Relaxed structures: V3Pd

In V3Pd, one V atom in 24 was replaced by Mn or Hf. All runs used one cell of 32 atoms, in which the atoms and the lattice relaxed.

V3Pd (Pm-3n), relaxed in HISS:
{"group": "Pm-3n", "cell": {"a": 4.756}, "sites": [["Pd", "2a", 0, 0, 0], ["V", "6d", 0, 0.25, 0.5]]}

Mn substituting for V in V3Pd (Pm-3n), 1 in 24, spin-polarized, relaxed in r2SCAN (doubtful):
{"group": "I-4m2", "cell": {"a": 9.58, "c": 9.61}, "sites": [["Mn", "2d", 0, 0.5, 0.75], ["Pd", "8i", 0, 0.2495, 0.3745], ["Pd", "8i", 0, 0.2504, 0.874], ["V", "2a", 0, 0, 0], ["V", "2b", 0, 0, 0.5], ["V", "2c", 0, 0.5, 0.25], ["V", "4e", 0, 0, 0.25], ["V", "4f", 0, 0.5, 0.0008], ["V", "16j", 0.1268, 0.2496, 0.6247], ["V", "16j", 0.1268, 0.2505, 0.1253]]}

Mn substituting for V in V3Pd (Pm-3n), 1 in 24, spin-polarized, relaxed in PBEsol:
{"group": "I-4m2", "cell": {"a": 9.485, "c": 9.492}, "sites": [["Mn", "2d", 0, 0.5, 0.75], ["Pd", "8i", 0, 0.2492, 0.3755], ["Pd", "8i", 0, 0.2492, 0.8754], ["V", "2a", 0, 0, 0], ["V", "2b", 0, 0, 0.5], ["V", "2c", 0, 0.5, 0.25], ["V", "4e", 0, 0, 0.2503], ["V", "4f", 0, 0.5, 0.5025], ["V", "16j", 0.1246, 0.2516, 0.626], ["V", "16j", 0.1256, 0.2512, 0.126]]}

Hf substituting for V in V3Pd (Pm-3n), 1 in 24, relaxed in r2SCAN:
{"group": "I-4m2", "cell": {"a": 9.609, "c": 9.641}, "sites": [["Hf", "2d", 0, 0.5, 0.75], ["Pd", "8i", 0, 0.2468, 0.8749], ["Pd", "8i", 0, 0.2498, 0.3717], ["V", "2a", 0, 0, 0], ["V", "2b", 0, 0, 0.5], ["V", "2c", 0, 0.5, 0.25], ["V", "4e", 0, 0, 0.2488], ["V", "4f", 0, 0.5, 0.0175], ["V", "16j", 0.1241, 0.2497, 0.123], ["V", "16j", 0.1263, 0.2455, 0.6219]]}

Hf substituting for V in V3Pd (Pm-3n), 1 in 24, relaxed in PBEsol:
{"group": "I-4m2", "cell": {"a": 9.548, "c": 9.576}, "sites": [["Hf", "2d", 0, 0.5, 0.75], ["Pd", "8i", 0, 0.2469, 0.8753], ["Pd", "8i", 0, 0.25, 0.3719], ["V", "2a", 0, 0, 0], ["V", "2b", 0, 0, 0.5], ["V", "2c", 0, 0.5, 0.25], ["V", "4e", 0, 0, 0.2489], ["V", "4f", 0, 0.5, 0.0164], ["V", "16j", 0.1243, 0.2498, 0.1232], ["V", "16j", 0.1261, 0.2454, 0.622]]}

Hf substituting for V in V3Pd (Pm-3n), 1 in 24, relaxed in HSE06:
{"group": "I-4m2", "cell": {"a": 9.565, "c": 9.61}, "sites": [["Hf", "2d", 0, 0.5, 0.75], ["Pd", "8i", 0, 0.2464, 0.8746], ["Pd", "8i", 0, 0.2492, 0.3712], ["V", "2a", 0, 0, 0], ["V", "2b", 0, 0, 0.5], ["V", "2c", 0, 0.5, 0.25], ["V", "4e", 0, 0, 0.2489], ["V", "4f", 0, 0.5, 0.0218], ["V", "16j", 0.1244, 0.2493, 0.1224], ["V", "16j", 0.126, 0.2453, 0.6221]]}

Hf substituting for V in V3Pd (Pm-3n), 1 in 24, relaxed in HISS:
{"group": "I-4m2", "cell": {"a": 9.573, "c": 9.605}, "sites": [["Hf", "2d", 0, 0.5, 0.75], ["Pd", "8i", 0, 0.2455, 0.8762], ["Pd", "8i", 0, 0.2482, 0.3734], ["V", "2a", 0, 0, 0], ["V", "2b", 0, 0, 0.5], ["V", "2c", 0, 0.5, 0.25], ["V", "4e", 0, 0, 0.255], ["V", "4f", 0, 0.5, 0.0216], ["V", "16j", 0.1269, 0.2495, 0.1234], ["V", "16j", 0.1324, 0.2467, 0.6243]]}
